Relaxed structures: ScAlN2

Biaxial strain was applied to ScAlN2 in the (110) plane. Positive strain is tensile. Indices refer to the conventional cell of the ordered crystal (P4/mmm). On the cubic axes of the simpler crystal in which Sc and Al aren't told apart, (110) is of the type {100}. The atoms and the rest of the lattice relaxed, so that the only stress is the imposed one.

ScAlN2 (P4/mmm), -2% biaxial strain in the (110) plane, relaxed in PBE (VASP):
{"group": "Cmmm", "cell": {"a": 4.245, "b": 4.391, "c": 4.265}, "sites": [["Al", "2a", 0, 0, 0], ["N", "2b", 0, 0.5, 0], ["N", "2d", 0, 0, 0.5], ["Sc", "2c", 0, 0.5, 0.5]]}

ScAlN2 (P4/mmm), -1% biaxial strain in the (110) plane, relaxed in PBE (VASP):
{"group": "Cmmm", "cell": {"a": 4.288, "b": 4.36, "c": 4.308}, "sites": [["Al", "2a", 0, 0, 0], ["N", "2b", 0, 0.5, 0], ["N", "2d", 0, 0, 0.5], ["Sc", "2c", 0, 0.5, 0.5]]}

ScAlN2 (P4/mmm), +1% biaxial strain in the (110) plane, relaxed in PBE (VASP):
{"group": "Cmmm", "cell": {"a": 4.304, "b": 4.375, "c": 4.395}, "sites": [["Al", "2a", 0, 0, 0], ["N", "2b", 0, 0.5, 0], ["N", "2d", 0, 0, 0.5], ["Sc", "2c", 0, 0.5, 0.5]]}

ScAlN2 (P4/mmm), +2% biaxial strain in the (110) plane, relaxed in PBE (VASP):
{"group": "Cmmm", "cell": {"a": 4.278, "b": 4.418, "c": 4.439}, "sites": [["Al", "2a", 0, 0, 0], ["N", "2b", 0, 0.5, 0], ["N", "2d", 0, 0, 0.5], ["Sc", "2c", 0, 0.5, 0.5]]}

ScAlN2 (P4/mmm), +2% biaxial strain in the (110) plane, other dimensions held, relaxed in PBE (VASP):
{"group": "Cmmm", "cell": {"a": 4.331, "b": 4.418, "c": 4.439}, "sites": [["Al", "2a", 0, 0, 0], ["N", "2b", 0, 0.5, 0], ["N", "2d", 0, 0, 0.5], ["Sc", "2c", 0, 0.5, 0.5]]}
